Relaxed structures: Li2ScBiS4

In Li2ScBiS4, a fraction x of the Bi atoms was replaced by Sb. Every composition used one cell of 16 atoms with 2 of these sites, and the atoms and the lattice relaxed.

Li2ScSbS4 (C2/m), relaxed in PBEsol (VASP):
{"group": "C2/m", "cell": {"a": 12.257, "b": 3.74, "c": 6.586, "beta": 100.28}, "sites": [["Li", "4i", 0.2461, 0.5, 0.7563], ["S", "4i", 0.1212, 0, 0.8826], ["S", "4i", 0.1267, 0.5, 0.3593], ["Sb", "2c", 0, 0, 0.5], ["Sc", "2b", 0, 0.5, 0]]}
